Relaxed structures: VSn2

A uniaxial stress strained VSn2 along [0001]. Positive strain is tensile. The atoms and the rest of the lattice relaxed, so that the only stress is the imposed one.

VSn2 (P6422), +1.2% uniaxial strain along [0001], spin-polarized, relaxed in PBEsol (GPAW):
{"group": "P6_422", "cell": {"a": 5.198, "c": 7.372}, "sites": [["Sn", "6i", 0.1694, 0.3389, 0], ["V", "3c", 0, 0.5, "1/3"]]}

VSn2 (P6422), +2.4% uniaxial strain along [0001], spin-polarized, relaxed in PBEsol (GPAW):
{"group": "P6_422", "cell": {"a": 5.185, "c": 7.459}, "sites": [["Sn", "6i", 0.1692, 0.3384, 0], ["V", "3c", 0, 0.5, "1/3"]]}

VSn2 (P6422), +3.6% uniaxial strain along [0001], spin-polarized, relaxed in PBEsol (GPAW):
{"group": "P6_422", "cell": {"a": 5.174, "c": 7.547}, "sites": [["Sn", "6i", 0.169, 0.3379, 0], ["V", "3c", 0, 0.5, "1/3"]]}

VSn2 (P6422), +3.6% uniaxial strain along [0001], other dimensions held, spin-polarized, relaxed in PBEsol (GPAW):
{"group": "P6_422", "cell": {"a": 5.212, "c": 7.547}, "sites": [["Sn", "6i", 0.1692, 0.3383, 0], ["V", "3c", 0, 0.5, "1/3"]]}
